Relaxed structures: Nb2MoSe2Te4

The amount of P in Nb2MoSe2Te4 was varied, by putting it in place of one Se atom (site 2 of 2) in cells of 36 and 18 atoms. In each cell the atoms and the lattice relaxed.

Nb2MoSe2Te4 (P3m1), relaxed in rVV10 (our DFT code):
{"group": "P3m1", "cell": {"a": 3.585, "c": 21.385}, "sites": [["Mo", "1a", 0, 0, 0.6493], ["Nb", "1a", 0, 0, 0.9938], ["Nb", "1b", "1/3", "2/3", 0.3314], ["Se", "1b", "1/3", "2/3", 0.5737], ["Se", "1b", "1/3", "2/3", 0.7249], ["Te", "1a", 0, 0, 0.242], ["Te", "1a", 0, 0, 0.4211], ["Te", "1b", "1/3", "2/3", 0.0832], ["Te", "1b", "1/3", "2/3", 0.9039]]}

P substituting for Se (site 2 of 2) in Nb2MoSe2Te4 (P3m1), 12.5% P, relaxed in rVV10 (our DFT code):
{"group": "P3m1", "cell": {"a": 7.192, "c": 20.96}, "sites": [["Mo", "1b", "1/3", "2/3", 0.6546], ["Mo", "3d", 0.3289, 0.1644, 0.6539], ["Nb", "1a", 0, 0, 0.3322], ["Nb", "1b", "1/3", "2/3", 0.9899], ["Nb", "3d", 0.3189, 0.1595, 0.9889], ["Nb", "3d", 0.5047, 0.0094, 0.3322], ["P", "1a", 0, 0, 0.7205], ["Se", "1a", 0, 0, 0.5752], ["Se", "3d", 0.0025, 0.5013, 0.5773], ["Se", "3d", 0.5005, 0.0011, 0.7301], ["Te", "1a", 0, 0, 0.0839], ["Te", "1a", 0, 0, 0.8931], ["Te", "1b", "1/3", "2/3", 0.2434], ["Te", "1b", "1/3", "2/3", 0.4209], ["Te", "3d", 0.3327, 0.1663, 0.4241], ["Te", "3d", 0.3327, 0.1663, 0.2404], ["Te", "3d", 0.5001, 0.0001, 0.9003], ["Te", "3d", 0.5009, 0.0018, 0.0792]]}

P substituting for Se (site 2 of 2) in Nb2MoSe2Te4 (P3m1), 12.5% P, relaxed in r2SCAN+rVV10 (VASP):
{"group": "P3m1", "cell": {"a": 7.105, "c": 20.899}, "sites": [["Mo", "1b", "1/3", "2/3", 0.6536], ["Mo", "3d", 0.3294, 0.1647, 0.6528], ["Nb", "1a", 0, 0, 0.3319], ["Nb", "1b", "1/3", "2/3", 0.991], ["Nb", "3d", 0.3197, 0.1598, 0.9902], ["Nb", "3d", 0.5072, 0.0145, 0.3318], ["P", "1a", 0, 0, 0.7187], ["Se", "1a", 0, 0, 0.5755], ["Se", "3d", 0.0027, 0.5014, 0.5774], ["Se", "3d", 0.5005, 0.001, 0.7282], ["Te", "1a", 0, 0, 0.0835], ["Te", "1a", 0, 0, 0.8963], ["Te", "1b", "1/3", "2/3", 0.2457], ["Te", "1b", "1/3", "2/3", 0.418], ["Te", "3d", 0.3322, 0.1661, 0.2411], ["Te", "3d", 0.3324, 0.1662, 0.4229], ["Te", "3d", 0.5001, 0.0002, 0.9025], ["Te", "3d", 0.5008, 0.0017, 0.0793]]}

P substituting for Se (site 2 of 2) in Nb2MoSe2Te4 (P3m1), 25% P, relaxed in rVV10 (our DFT code):
18
Lattice="3.6186 0 0 -1.8093 3.1338 0 0 0 40.8384" pbc="T T T"
Nb 0 0 0.019
Te 0 2.089 1.916
Te 0 0 5.288
Nb 0 2.089 7.184
Te 0 0 9.085
Se 0 2.089 12.277
Mo 0 0 13.893
P 0 2.089 15.194
Te 0 2.089 17.839
Nb 0 0 19.659
Te 0 2.089 21.562
Te 0 0 24.917
Nb 0 2.089 26.811
Te 0 0 28.715
Se 0 2.089 31.952
Mo 0 0 33.561
Se 0 2.089 35.166
Te 0 2.089 38.952

P substituting for Se (site 2 of 2) in Nb2MoSe2Te4 (P3m1), 25% P, relaxed in r2SCAN+rVV10 (VASP):
18
Lattice="3.575 0 0 -1.7875 3.096 0 0 0 40.6181" pbc="T T T"
Nb 0 0 0.094
Te 0 2.064 1.956
Te 0 0 5.342
Nb 0 2.064 7.207
Te 0 0 9.075
Se 0 2.064 12.302
Mo 0 0 13.879
P 0 2.064 15.159
Te 0 2.064 17.703
Nb 0 0 19.483
Te 0 2.064 21.351
Te 0 0 24.723
Nb 0 2.064 26.584
Te 0 0 28.459
Se 0 2.064 31.747
Mo 0 0 33.328
Se 0 2.064 34.907
Te 0 2.064 38.835
